Relaxed structures from a DFT study of Sb on Ge's site in GeO2 (P3121)

They can include metastable forms and reference structures, such as a clean host or a free molecule. Learned potentials proposed many of the starting structures, and made any amorphous part.

A periodic cell (Ge23O48Sb, charge +1), relaxed in r2SCAN:
72
Lattice="-4.9875 -8.6387 0 -9.9751 0 0 0 0 -11.3487" pbc="T T T"
Ge -8.595 -6.275 -11.343
Ge -11.077 -1.957 -11.339
O -9.234 -4.708 -10.855
O -4.287 -4.624 -10.868
O -6.668 -0.382 -10.939
O -1.708 -0.383 -10.842
O -13.876 -7.253 -10.024
O -11.304 -3.031 -9.95
O -8.787 -7.334 -9.942
O -6.297 -2.937 -9.943
Ge -10.27 -4.369 -9.473
Sb -7.772 -0.014 -9.455
Ge -2.744 -0.017 -9.456
Ge -5.287 -4.3 -9.437
O -11.286 -5.726 -8.968
O -6.323 -5.639 -8.969
O -3.793 -1.346 -8.976
O -8.892 -1.41 -8.887
O -6.71 -8.28 -8.061
O -11.665 -8.28 -7.966
O -9.278 -4.037 -8.038
O -4.264 -3.96 -8.045
Ge -6.106 -6.704 -7.569
Ge -3.617 -2.394 -7.564
Ge -11.034 -6.666 -7.496
Ge -8.655 -2.505 -7.462
O -4.407 -6.935 -7.128
O -6.951 -2.627 -7.075
O -1.948 -2.644 -7.064
O -9.368 -6.93 -7.044
O -4.453 -1.678 -6.182
O -11.91 -6.005 -6.127
O -6.886 -6.005 -6.147
O -9.454 -1.722 -6.112
Ge -3.624 -6.255 -5.685
Ge -6.113 -1.935 -5.664
Ge -8.556 -6.222 -5.633
Ge -1.168 -1.936 -5.646
O -9.225 -4.655 -5.18
O -4.25 -4.686 -5.2
O -6.763 -0.372 -5.185
O -1.786 -0.353 -5.202
O -13.813 -7.325 -4.298
O -6.296 -2.993 -4.266
O -8.79 -7.277 -4.239
O -11.316 -2.992 -4.243
Ge -7.768 -8.635 -3.785
Ge -10.244 -4.307 -3.769
Ge -5.252 -4.327 -3.789
Ge -7.773 0 -3.78
O -11.283 -5.643 -3.287
O -6.324 -5.639 -3.309
O -3.801 -1.352 -3.32
O -8.81 -1.327 -3.263
O -11.751 -8.266 -2.377
O -6.753 -8.29 -2.381
O -9.236 -3.959 -2.361
O -4.219 -3.98 -2.389
Ge -11.091 -6.708 -1.897
Ge -6.141 -6.71 -1.92
Ge -8.594 -2.396 -1.877
Ge -3.553 -2.414 -1.934
O -4.449 -6.919 -1.458
O -9.43 -6.971 -1.387
O -6.905 -2.654 -1.437
O -1.884 -2.638 -1.421
O -11.927 -6.031 -0.476
O -6.923 -6.03 -0.489
O -4.369 -1.721 -0.517
O -9.375 -1.726 -0.427
Ge -3.656 -6.154 -0.095
Ge -6.033 -1.996 -0.064

A periodic cell (Ge23O48Sb, charge -1), relaxed in r2SCAN:
72
Lattice="-4.9875 -8.6387 0 -9.9751 0 0 0 0 -11.3487" pbc="T T T"
Ge -8.549 -6.23 -11.297
Ge -11.125 -2.058 -11.337
O -4.307 -4.572 -11.002
O -6.815 -0.316 -10.899
O -1.635 -0.451 -10.78
O -9.041 -4.668 -10.695
O -11.459 -3.35 -10.213
O -8.759 -7.372 -9.965
O -6.219 -2.866 -9.956
O -13.694 -7.057 -9.939
Ge -5.25 -4.276 -9.54
Sb -8.158 -0.23 -9.418
Ge -2.705 -0.025 -9.448
Ge -10.128 -4.251 -9.339
O -11.172 -5.64 -8.961
O -6.286 -5.604 -9.018
O -3.747 -1.361 -8.985
O -9.433 -2.696 -8.726
O -11.805 -8.32 -8.094
O -6.659 -8.238 -8.086
O -4.246 -3.981 -8.109
Ge -11.095 -6.798 -7.63
Ge -6.082 -6.643 -7.596
Ge -3.639 -2.42 -7.581
O -9.018 -4.83 -7.516
O -4.424 -6.935 -7.08
Ge -8.754 -3.108 -7.125
O -7.028 -2.727 -7.016
O -1.988 -2.648 -7.023
O -9.536 -7.272 -6.941
O -11.895 -5.993 -6.238
O -6.915 -6.02 -6.184
O -4.508 -1.709 -6.223
O -9.468 -1.877 -6.045
Ge -8.682 -6.057 -5.947
Ge -13.548 -6.218 -5.705
Ge -6.172 -1.916 -5.704
Ge -1.203 -1.914 -5.616
O -4.241 -4.651 -5.236
O -6.818 -0.358 -5.209
O -1.766 -0.301 -5.236
O -9.12 -4.498 -5.104
O -8.741 -7.03 -4.379
O -13.748 -7.243 -4.271
O -6.279 -2.922 -4.255
O -11.386 -2.992 -4.228
Ge -7.79 -8.402 -3.892
Ge -12.733 -8.591 -3.764
Ge -10.229 -4.239 -3.75
Ge -5.203 -4.24 -3.809
O -11.216 -5.635 -3.353
O -3.834 -1.116 -3.379
O -6.24 -5.535 -3.25
O -8.803 -1.24 -3.185
O -6.745 -8.162 -2.475
O -4.144 -3.797 -2.474
O -11.654 -8.227 -2.412
O -9.286 -3.879 -2.303
Ge -3.578 -2.195 -2.006
Ge -11.036 -6.651 -1.92
Ge -6.06 -6.652 -1.901
Ge -8.582 -2.34 -1.815
O -1.899 -2.416 -1.545
O -9.375 -6.865 -1.384
O -4.381 -6.904 -1.427
O -6.894 -2.598 -1.4
O -11.879 -5.88 -0.583
O -4.401 -1.562 -0.567
O -6.872 -6.044 -0.458
O -9.408 -1.755 -0.364
Ge -3.561 -6.124 -0.054
Ge -6.062 -1.822 -0.034

A periodic cell (Ge23O48Sb, atomic moments summing to 0.8 μB), relaxed in r2SCAN:
72
Lattice="-4.9875 -8.6387 0 -9.9751 0 0 0 0 -11.3487" pbc="T T T"
Ge -8.611 -6.274 -11.346
Ge -11.12 -2.016 -11.321
O -4.316 -4.531 -10.943
O -6.8 -0.304 -10.901
O -9.251 -4.717 -10.836
O -1.735 -0.429 -10.849
O -4.188 -7.209 -10.159
O -8.738 -7.312 -9.927
O -11.34 -3.098 -9.935
O -6.313 -2.879 -9.918
Ge -5.277 -4.232 -9.483
Ge -7.687 -8.634 -9.44
Ge -10.276 -4.409 -9.43
Sb -12.822 -8.431 -9.321
O -6.332 -5.543 -8.955
O -11.233 -5.803 -8.914
O -8.842 -1.421 -8.942
O -3.752 -1.308 -8.938
O -6.626 -8.233 -8.085
O -4.224 -3.939 -8.093
O -9.285 -4.037 -8.011
O -11.442 -8.413 -7.846
Ge -6.03 -6.647 -7.609
Ge -3.592 -2.388 -7.556
Ge -8.623 -2.478 -7.537
Ge -10.93 -6.77 -7.445
O -4.324 -6.88 -7.175
O -6.939 -2.684 -7.067
O -1.923 -2.643 -7.064
O -9.233 -6.905 -7.031
O -4.435 -1.709 -6.161
O -11.821 -6.03 -6.103
O -6.772 -6.016 -6.128
O -9.401 -1.75 -6.125
Ge -13.522 -6.257 -5.697
Ge -6.115 -1.939 -5.689
Ge -8.441 -6.225 -5.608
Ge -11.079 -1.976 -5.647
O -4.191 -4.698 -5.19
O -1.745 -0.408 -5.177
O -9.145 -4.683 -5.135
O -6.739 -0.387 -5.148
O -13.814 -7.359 -4.348
O -11.28 -3.05 -4.263
O -6.284 -2.998 -4.288
O -8.726 -7.302 -4.239
Ge -10.222 -4.366 -3.766
Ge -5.25 -4.336 -3.819
Ge -7.786 -0.023 -3.775
Ge -2.758 -0.048 -3.779
O -6.366 -5.626 -3.366
O -11.278 -5.688 -3.284
O -3.807 -1.37 -3.302
O -8.831 -1.349 -3.27
O -11.798 -8.276 -2.354
O -6.74 -8.299 -2.38
O -4.273 -3.975 -2.389
O -9.239 -3.991 -2.346
Ge -6.163 -6.691 -1.972
Ge -11.152 -6.718 -1.853
Ge -8.618 -2.414 -1.873
Ge -3.645 -2.411 -1.88
O -4.453 -6.805 -1.589
O -9.486 -6.985 -1.355
O -1.974 -2.667 -1.389
O -6.937 -2.619 -1.399
O -11.997 -5.988 -0.478
O -6.954 -6.026 -0.538
O -9.444 -1.768 -0.453
O -4.459 -1.654 -0.509
Ge -3.749 -6.117 -0.126
Ge -6.137 -1.869 -0.013

A periodic cell (Ge23O48Sb, atomic moments summing to 0.8 μB), relaxed in r2SCAN:
72
Lattice="-4.9875 -8.6387 0 -9.9751 0 0 0 0 -11.3487" pbc="T T T"
Ge -11.101 -2.003 -11.322
O -6.744 -0.31 -10.982
O -4.344 -4.513 -10.948
O -1.724 -0.415 -10.857
O -9.261 -4.708 -10.835
O -4.133 -7.131 -10.076
O -8.768 -7.321 -9.941
O -11.337 -3.078 -9.935
O -6.306 -2.854 -9.928
Ge -7.704 -8.634 -9.46
Ge -5.295 -4.225 -9.477
Sb -12.851 -8.53 -9.415
Ge -10.283 -4.397 -9.427
O -6.36 -5.527 -8.953
O -3.758 -1.319 -8.963
O -11.274 -5.773 -8.937
O -8.923 -1.465 -8.91
O -6.665 -8.223 -8.093
O -4.235 -3.938 -8.092
O -9.29 -4.072 -7.997
O -11.583 -8.365 -7.889
Ge -6.073 -6.638 -7.607
Ge -3.597 -2.384 -7.568
Ge -11.005 -6.751 -7.476
Ge -8.642 -2.508 -7.507
O -4.377 -6.881 -7.161
O -6.946 -2.695 -7.067
O -1.93 -2.636 -7.067
O -9.314 -6.929 -7.044
O -4.446 -1.696 -6.18
O -11.868 -6.019 -6.114
O -6.843 -6.015 -6.139
O -9.409 -1.783 -6.088
Ge -13.563 -6.256 -5.697
Ge -6.119 -1.944 -5.692
Ge -8.515 -6.233 -5.633
Ge -11.099 -1.972 -5.641
O -4.234 -4.696 -5.198
O -6.758 -0.39 -5.173
O -1.747 -0.391 -5.189
O -9.192 -4.684 -5.143
O -13.829 -7.357 -4.34
O -8.766 -7.309 -4.256
O -11.314 -3.041 -4.254
O -6.284 -2.983 -4.275
Ge -10.248 -4.353 -3.761
Ge -5.26 -4.331 -3.806
Ge -7.793 -0.024 -3.79
Ge -2.768 -0.032 -3.795
O -11.301 -5.677 -3.285
O -6.371 -5.618 -3.343
O -3.791 -1.378 -3.326
O -8.83 -1.348 -3.265
O -11.787 -8.279 -2.382
O -6.757 -8.289 -2.388
O -4.239 -3.985 -2.402
O -9.252 -3.985 -2.35
Ge -6.172 -6.691 -1.955
Ge -11.165 -6.718 -1.863
Ge -8.608 -2.418 -1.875
Ge -3.599 -2.42 -1.91
O -4.468 -6.823 -1.545
O -9.495 -6.968 -1.37
O -6.927 -2.666 -1.413
O -1.931 -2.663 -1.403
O -12.004 -5.98 -0.489
O -6.967 -6.03 -0.522
O -4.418 -1.676 -0.535
O -9.418 -1.755 -0.446
Ge -3.749 -6.095 -0.108
Ge -6.095 -1.894 -0.055
Ge -8.631 -6.268 -0.001

A periodic cell (Ge53O108Sb, charge +1), relaxed in r2SCAN:
162
Lattice="7.4813 -4.3193 -11.3487 0 8.6387 -11.3487 7.4813 4.3193 11.3487" pbc="T T T"
O 8.016 2.59 -17.461
Ge 6.322 2.379 -16.999
O 5.718 3.959 -16.535
O 6.148 1.324 -15.599
O 8.666 5.646 -15.638
O 3.685 5.66 -15.616
Ge 7.205 -0.002 -15.131
Ge 4.715 4.322 -15.125
Ge 9.714 4.323 -15.127
O 6.197 7.3 -14.665
O 8.668 2.996 -14.642
O 11.169 7.293 -14.643
O 8.217 0.366 -13.729
O 5.752 4.676 -13.736
O 10.734 4.678 -13.731
Ge 6.425 6.234 -13.279
Ge 8.845 1.939 -13.238
Ge 11.37 6.244 -13.237
O 5.539 1.7 -12.752
O 3.068 5.982 -12.778
O 8.089 6.005 -12.767
O 5.604 6.927 -11.865
O 8.025 2.642 -11.84
O 10.561 6.938 -11.83
Ge 8.818 -1.828 -11.443
Ge 6.35 2.41 -11.356
Ge 3.946 6.634 -11.408
Ge 11.342 2.375 -11.347
Ge 8.884 6.706 -11.35
O 8.2 -0.297 -10.876
O 10.72 3.946 -10.858
O 5.71 3.978 -10.865
O 3.308 8.248 -10.939
O 8.241 8.271 -10.866
O 13.244 8.262 -10.846
O 8.582 -2.928 -10.024
O 11.143 1.303 -9.951
O 6.15 1.366 -9.943
O 13.658 5.633 -9.929
O 3.699 5.691 -9.94
O 8.673 5.652 -9.949
Ge 7.189 0.039 -9.453
Ge 9.708 4.316 -9.459
Sb 2.212 8.632 -9.457
Ge 7.241 8.634 -9.457
Ge 12.209 8.635 -9.458
Ge 4.72 4.324 -9.444
O 6.176 -1.32 -8.983
O 3.663 3.009 -8.96
O 8.662 2.988 -8.971
O 6.181 7.313 -8.968
O 11.17 7.306 -8.968
O 1.099 7.235 -8.889
O 8.223 0.371 -8.064
O 10.718 4.677 -8.056
O 13.24 9.008 -8.068
O 5.726 4.69 -8.045
O 3.303 9.018 -7.972
O 8.241 8.999 -8.048
Ge 6.367 -2.374 -7.578
Ge 3.86 1.936 -7.564
Ge 8.856 1.939 -7.564
Ge 11.346 6.245 -7.567
Ge 6.374 6.254 -7.566
Ge 1.333 6.137 -7.466
O 8.065 -2.612 -7.117
O 5.536 1.703 -7.08
O 10.527 1.688 -7.075
O 3.038 6.028 -7.079
O 8.042 6.015 -7.073
O 13.021 6.008 -7.072
O 5.563 -1.694 -6.164
O 3.033 2.628 -6.164
O 8.034 2.629 -6.162
O 13.02 2.61 -6.16
O 5.539 6.95 -6.171
O 10.535 6.942 -6.162
O 10.544 -1.671 -6.134
Ge 3.885 -1.93 -5.675
Ge 8.857 -1.927 -5.681
Ge 1.362 2.373 -5.674
Ge 6.36 2.394 -5.678
Ge 11.345 2.384 -5.671
Ge 3.877 6.705 -5.663
Ge 8.863 6.706 -5.668
O 3.249 -0.364 -5.182
O 8.224 -0.36 -5.206
O 0.734 3.948 -5.186
O 5.722 3.959 -5.188
O 10.716 3.953 -5.186
O 3.234 8.273 -5.19
O 8.229 8.273 -5.177
O 1.185 1.318 -4.269
O 6.171 1.335 -4.275
O 11.155 1.322 -4.272
O 3.67 5.645 -4.271
O 8.666 5.65 -4.268
O 6.196 9.971 -4.247
Ge 2.233 -0.009 -3.784
Ge 7.223 0.011 -3.795
Ge 12.197 -0.008 -3.787
Ge 4.719 4.317 -3.782
Ge 9.706 4.317 -3.782
Ge 7.224 8.623 -3.768
O 3.671 2.988 -3.29
O 8.665 2.984 -3.296
O 13.631 2.99 -3.313
O 6.173 7.299 -3.288
O 11.155 7.312 -3.291
O 8.668 11.626 -3.272
O 3.236 0.361 -2.374
O 8.23 0.361 -2.388
O 13.204 0.355 -2.379
O 5.724 4.673 -2.376
O 10.718 4.679 -2.38
O 8.229 8.992 -2.359
Ge 3.88 1.927 -1.9
Ge 8.863 1.928 -1.895
Ge 13.808 1.936 -1.913
Ge 6.36 6.239 -1.885
Ge 11.345 6.247 -1.892
Ge 8.862 10.559 -1.882
O 0.538 1.722 -1.45
O 5.542 1.681 -1.391
O 10.536 1.69 -1.403
O 3.034 6.002 -1.398
O 8.034 6.002 -1.4
O 5.568 10.327 -1.4
O 3.043 2.602 -0.48
O 8.044 2.617 -0.489
O 13.023 2.624 -0.491
O 5.536 6.928 -0.482
O 10.528 6.942 -0.487
O 8.072 11.241 -0.442
Ge 6.375 2.378 0.003
Ge 11.347 2.388 0.002
Ge 8.857 6.692 0.001
Ge 6.373 11.005 0.014
O 5.724 3.941 0.482
O 10.717 3.955 0.491
O 8.222 8.26 0.5
O 6.182 1.318 1.405
O 11.17 1.326 1.402
O 8.662 5.644 1.408
Ge 4.717 4.305 1.881
Ge 9.709 4.315 1.895
Ge 7.188 8.591 1.889
O 3.696 2.938 2.376
O 8.672 2.98 2.385
O 6.148 7.264 2.379
O 5.709 4.651 3.301
O 10.721 4.685 3.294
O 8.198 8.926 3.313
Ge 8.881 1.926 3.786
Ge 3.939 1.994 3.845
Ge 6.349 6.219 3.793
O 5.597 1.702 4.304
O 10.557 1.692 4.268
O 8.024 5.987 4.278
O 8.084 2.625 5.203
Ge 6.421 2.397 5.715
O 5.749 3.956 6.171

A periodic cell (Ge53O108Sb, charge -1), relaxed in r2SCAN:
162
Lattice="7.4813 -4.3193 -11.3487 0 8.6387 -11.3487 7.4813 4.3193 11.3487" pbc="T T T"
O 8.013 2.377 -17.398
Ge 6.312 2.318 -16.949
O 5.739 3.925 -16.517
O 3.673 5.657 -15.627
O 8.664 5.69 -15.637
Ge 4.721 4.34 -15.127
Ge 9.681 4.338 -15.148
Ge 7.215 0.008 -15.046
O 6.177 7.348 -14.664
O 11.132 7.358 -14.692
O 8.643 3.022 -14.613
O 10.723 4.716 -13.774
O 5.741 4.73 -13.741
O 8.198 0.41 -13.64
Ge 6.362 6.303 -13.251
Ge 11.353 6.29 -13.301
Ge 8.861 1.976 -13.204
O 8.037 6.045 -12.769
O 3.06 6.091 -12.784
O 5.571 1.717 -12.749
O 5.55 7.015 -11.857
O 10.546 6.961 -11.874
O 8.042 2.694 -11.814
Ge 8.89 -1.852 -11.351
Ge 8.875 6.726 -11.371
Ge 3.864 6.803 -11.376
Ge 6.368 2.422 -11.338
O 8.2 -0.285 -10.9
O 5.725 3.994 -10.882
O 10.686 3.974 -10.897
O 3.159 8.322 -10.865
O 8.247 8.296 -10.884
O 13.292 8.139 -10.777
O 13.455 5.267 -10.21
O 11.181 1.371 -9.961
O 3.696 5.724 -9.976
O 8.679 5.677 -9.963
O 8.705 -2.807 -9.902
O 6.167 1.367 -9.937
Ge 7.213 0.026 -9.47
Ge 9.694 4.32 -9.483
Ge 4.698 4.364 -9.493
Ge 7.235 8.655 -9.479
Ge 12.232 8.584 -9.448
Sb 1.884 8.397 -9.338
O 6.152 -1.287 -8.962
O 3.684 3.014 -9
O 8.648 2.994 -8.988
O 6.196 7.316 -9.012
O 11.172 7.276 -8.941
O 0.54 5.928 -8.757
O 8.228 0.38 -8.065
O 5.71 4.71 -8.084
O 10.672 4.661 -8.051
O 3.27 8.997 -8.072
O 8.244 8.984 -8.066
O 13.227 9.021 -8.055
Ge 6.337 -2.352 -7.565
Ge 8.858 1.95 -7.576
Ge 3.882 1.959 -7.592
Ge 6.333 6.278 -7.59
Ge 11.323 6.212 -7.542
Ge 1.253 5.519 -7.178
O 8.007 -2.624 -7.071
O 5.561 1.736 -7.1
O 10.528 1.714 -7.085
O 7.989 6.022 -7.054
O 2.975 5.915 -7.046
O 12.98 5.954 -7.016
O 5.522 -1.67 -6.157
O 10.521 -1.653 -6.228
O 3.069 2.598 -6.174
O 8.043 2.658 -6.178
O 13.041 2.659 -6.205
O 10.499 6.942 -6.161
O 5.464 7.001 -6.236
Ge 1.321 2.523 -5.867
Ge 3.845 -1.897 -5.661
Ge 8.866 -1.904 -5.702
Ge 6.364 2.438 -5.695
Ge 11.379 2.422 -5.706
Ge 3.809 6.719 -5.712
Ge 8.825 6.724 -5.666
O 3.199 -0.341 -5.193
O 8.219 -0.337 -5.219
O 5.751 4.016 -5.214
O 10.728 3.987 -5.213
O 3.156 8.279 -5.231
O 8.212 8.301 -5.194
O 0.831 4.043 -5.041
O 6.19 1.383 -4.287
O 11.187 1.388 -4.285
O 1.245 1.529 -4.322
O 3.715 5.722 -4.254
O 8.668 5.663 -4.262
O 6.165 10.017 -4.291
O 13.569 5.599 -4.189
Ge 7.219 0.037 -3.813
Ge 12.209 0.037 -3.808
Ge 2.185 0.149 -3.823
Ge 9.732 4.339 -3.799
Ge 4.763 4.387 -3.794
Ge 7.223 8.707 -3.784
O 8.695 3.006 -3.305
O 13.664 2.98 -3.252
O 3.738 3.053 -3.315
O 11.163 7.334 -3.27
O 6.206 7.36 -3.295
O 3.249 0.443 -2.429
O 8.236 0.386 -2.41
O 13.218 0.353 -2.391
O 5.804 4.733 -2.407
O 10.747 4.693 -2.397
O 8.253 9.097 -2.41
Ge 8.878 1.945 -1.906
Ge 13.889 1.896 -1.88
Ge 3.882 1.995 -1.913
Ge 6.413 6.303 -1.894
Ge 11.374 6.256 -1.885
Ge 8.861 10.672 -1.897
O 5.559 10.416 -1.53
O 0.601 1.698 -1.387
O 5.55 1.722 -1.405
O 10.549 1.681 -1.419
O 3.062 6.051 -1.406
O 8.084 6.106 -1.389
O 8.059 2.639 -0.505
O 13.063 2.554 -0.462
O 3.061 2.749 -0.542
O 10.577 6.905 -0.455
O 5.566 6.977 -0.505
O 8.018 11.201 -0.431
Ge 11.381 2.339 -0.005
Ge 6.382 2.416 -0.014
Ge 3.899 6.746 -0.012
Ge 6.33 10.862 0.002
Ge 8.899 6.722 0.06
O 10.763 3.908 0.486
O 5.757 3.987 0.469
O 8.39 8.278 0.645
O 11.182 1.255 1.373
O 6.212 1.363 1.395
O 8.68 5.583 1.394
Ge 4.717 4.333 1.86
Ge 9.751 4.285 1.885
Ge 7.308 8.695 2
O 3.686 2.993 2.325
O 8.713 2.95 2.367
O 6.272 7.296 2.398
O 5.683 4.684 3.282
O 10.775 4.691 3.262
Ge 3.866 1.93 3.727
Ge 8.864 1.914 3.788
Ge 6.41 6.209 3.777
O 8.417 8.124 3.851
O 5.541 1.724 4.248
O 10.539 1.696 4.28
O 7.937 5.667 4.458
O 8.044 2.606 5.185
Ge 6.356 2.424 5.646
O 5.721 3.99 6.133
O 8.63 3.143 8.096

A periodic cell (Ge53O108Sb, atomic moments summing to 0.8 μB), relaxed in r2SCAN:
162
Lattice="7.4813 -4.3193 -11.3487 0 8.6387 -11.3487 7.4813 4.3193 11.3487" pbc="T T T"
O 5.833 4.733 -19.452
O 8.066 2.608 -17.502
Ge 6.382 2.412 -17.031
O 5.756 3.981 -16.547
O 8.68 5.648 -15.675
O 6.171 1.357 -15.635
O 3.727 5.682 -15.629
Ge 7.204 0.014 -15.163
Ge 4.754 4.342 -15.136
Ge 9.711 4.322 -15.138
O 6.202 7.318 -14.662
O 11.188 7.29 -14.662
O 8.657 3.003 -14.649
O 8.206 0.385 -13.753
O 5.763 4.705 -13.733
O 10.711 4.686 -13.73
Ge 8.841 1.948 -13.244
Ge 11.372 6.243 -13.249
Ge 6.379 6.28 -13.241
O 5.556 1.733 -12.76
O 3.083 6.025 -12.752
O 8.055 6.047 -12.757
O 8.034 2.683 -11.855
O 10.562 6.948 -11.848
O 5.561 6.99 -11.847
Ge 8.742 -1.805 -11.489
Ge 6.361 2.455 -11.364
Ge 8.886 6.732 -11.359
Ge 3.882 6.76 -11.356
O 8.186 -0.222 -10.936
O 10.747 3.931 -10.855
O 5.721 4.023 -10.888
O 3.209 8.32 -10.904
O 8.278 8.305 -10.858
O 13.224 8.257 -10.886
O 8.283 -2.944 -10.216
O 13.659 5.637 -9.953
O 8.707 5.675 -9.956
O 11.144 1.275 -9.947
O 6.163 1.425 -9.94
O 3.709 5.727 -9.932
Ge 7.208 0.081 -9.49
Ge 9.738 4.338 -9.467
Ge 4.732 4.376 -9.466
Ge 12.258 8.665 -9.468
Ge 7.29 8.667 -9.438
Sb 2.19 8.875 -9.342
O 6.158 -1.23 -8.966
O 3.689 3.045 -8.978
O 8.685 3.02 -8.973
O 1.189 7.261 -8.954
O 6.245 7.335 -8.962
O 11.2 7.355 -8.957
O 8.252 0.395 -8.099
O 5.758 4.709 -8.068
O 10.752 4.708 -8.068
O 8.317 9.025 -8.045
O 3.578 8.883 -7.869
Ge 6.427 -2.326 -7.607
Ge 3.892 1.977 -7.585
Ge 8.877 1.955 -7.579
Ge 1.382 6.196 -7.551
Ge 6.394 6.27 -7.564
Ge 11.381 6.274 -7.575
O 8.13 -2.557 -7.16
O 5.562 1.727 -7.091
O 10.547 1.704 -7.09
O 3.059 5.977 -7.067
O 8.065 6.017 -7.073
O 13.057 6.044 -7.095
O 5.64 -1.69 -6.159
O 8.058 2.64 -6.172
O 13.04 2.629 -6.185
O 3.058 2.653 -6.183
O 5.562 6.944 -6.16
O 10.562 6.953 -6.165
O 10.628 -1.691 -6.128
Ge 3.958 -1.903 -5.679
Ge 8.932 -1.916 -5.704
Ge 1.386 2.389 -5.702
Ge 6.384 2.404 -5.683
Ge 11.371 2.389 -5.685
Ge 3.884 6.707 -5.684
Ge 8.889 6.713 -5.676
O 8.276 -0.359 -5.209
O 3.322 -0.34 -5.178
O 0.745 3.953 -5.202
O 5.739 3.962 -5.184
O 10.74 3.955 -5.193
O 3.257 8.268 -5.173
O 8.249 8.277 -5.185
O 1.204 1.308 -4.322
O 6.209 1.334 -4.291
O 11.172 1.309 -4.302
O 3.694 5.659 -4.272
O 8.697 5.66 -4.272
O 6.26 10.004 -4.237
Ge 2.264 0.005 -3.803
Ge 7.252 0.002 -3.811
Ge 12.22 -0.013 -3.805
Ge 4.722 4.319 -3.785
Ge 9.735 4.325 -3.79
Ge 7.259 8.632 -3.767
O 13.581 3.033 -3.37
O 3.678 2.994 -3.286
O 8.692 2.996 -3.303
O 6.193 7.319 -3.285
O 11.18 7.337 -3.306
O 8.701 11.634 -3.299
O 3.236 0.381 -2.377
O 8.247 0.37 -2.397
O 13.204 0.375 -2.391
O 5.737 4.68 -2.384
O 10.746 4.7 -2.391
O 8.284 8.992 -2.376
Ge 13.803 1.971 -1.977
Ge 8.872 1.939 -1.9
Ge 3.846 1.951 -1.868
Ge 6.368 6.245 -1.891
Ge 11.364 6.274 -1.907
Ge 8.892 10.574 -1.896
O 0.557 1.863 -1.618
O 5.516 1.699 -1.374
O 10.545 1.706 -1.407
O 3.027 6.001 -1.397
O 8.043 6.009 -1.407
O 5.563 10.313 -1.415
O 2.991 2.644 -0.478
O 8.042 2.635 -0.506
O 13.043 2.645 -0.53
O 5.535 6.916 -0.487
O 10.539 6.958 -0.504
O 8.054 11.249 -0.495
Ge 6.377 2.387 0.004
Ge 11.375 2.406 -0.014
Ge 3.864 6.669 0.009
Ge 8.868 6.711 -0.014
Ge 6.38 11.008 -0.01
O 5.725 3.946 0.495
O 10.745 3.974 0.475
O 8.227 8.274 0.478
O 6.23 1.345 1.422
O 11.212 1.355 1.393
O 8.686 5.657 1.391
Ge 4.718 4.277 1.907
Ge 9.744 4.342 1.883
Ge 7.214 8.62 1.882
O 3.752 2.894 2.437
O 8.722 3 2.386
O 6.173 7.283 2.354
O 5.729 4.67 3.302
O 10.755 4.724 3.276
O 8.223 8.954 3.297
Ge 8.955 1.954 3.789
Ge 6.371 6.24 3.766
Ge 4.054 1.899 3.885
O 10.64 1.731 4.248
O 8.046 6.005 4.249
O 5.749 1.77 4.308
O 8.202 2.658 5.231
Ge 6.531 2.439 5.738
O 5.82 3.984 6.184

A periodic cell (Ge23O48Sb, charge -1), relaxed in r2SCAN:
72
Lattice="-4.9875 -8.6387 0 -9.9751 0 0 0 0 -11.3487" pbc="T T T"
Ge -11.124 -2.165 -11.268
Ge -6.173 -1.831 -11.342
O -4.3 -4.564 -10.904
O -9.293 -4.798 -10.799
O -1.721 -0.557 -10.849
O -6.815 -0.294 -10.841
O -4.304 -7.421 -10.414
O -8.659 -7.356 -9.983
O -6.359 -2.917 -9.952
O -11.371 -3.263 -9.897
Ge -5.292 -4.226 -9.481
Ge -2.659 -0.048 -9.461
Ge -10.287 -4.563 -9.352
Sb -12.874 -8.318 -9.286
O -6.328 -5.569 -8.985
O -3.714 -1.356 -8.961
O -8.916 -1.349 -8.986
O -11.152 -6.014 -8.813
O -6.637 -8.239 -8.078
O -4.249 -3.935 -8.085
O -9.273 -4.031 -8.009
Ge -6.064 -6.641 -7.609
Ge -8.653 -2.426 -7.619
Ge -3.57 -2.4 -7.546
O -6.225 -0.115 -7.462
Ge -10.914 -7.012 -7.309
O -4.366 -6.853 -7.16
O -1.9 -2.669 -7.056
O -6.981 -2.635 -7.119
O -9.189 -6.862 -6.996
O -9.405 -1.715 -6.165
O -11.853 -6.101 -6.096
O -6.762 -5.957 -6.133
O -4.355 -1.696 -6.146
Ge -6.126 -1.563 -5.966
Ge -13.563 -6.24 -5.674
Ge -11.067 -1.953 -5.654
Ge -8.425 -6.142 -5.591
O -4.154 -4.64 -5.217
O -1.739 -0.381 -5.196
O -9.19 -4.629 -5.133
O -6.697 -0.188 -4.997
O -6.268 -2.738 -4.527
O -13.932 -7.355 -4.351
O -8.691 -7.224 -4.225
O -11.278 -3 -4.244
Ge -5.312 -4.079 -3.986
Ge -7.692 -8.602 -3.779
Ge -12.852 -8.61 -3.716
Ge -10.25 -4.342 -3.75
O -6.44 -5.372 -3.466
O -11.305 -5.659 -3.25
O -8.898 -1.318 -3.234
O -3.758 -1.236 -3.225
O -6.644 -8.116 -2.452
O -4.375 -3.821 -2.496
O -11.949 -8.204 -2.252
O -9.232 -3.997 -2.349
Ge -6.15 -6.461 -2.109
Ge -8.628 -2.413 -1.869
Ge -3.663 -2.354 -1.862
Ge -11.191 -6.684 -1.806
O -4.439 -6.543 -1.74
O -9.513 -6.994 -1.369
O -2.011 -2.73 -1.363
O -6.935 -2.556 -1.427
O -6.969 -5.926 -0.626
O -4.479 -1.644 -0.469
O -12.02 -5.97 -0.418
O -9.459 -1.894 -0.41
Ge -3.796 -6.152 -0.148
Ge -8.586 -6.294 -0.037
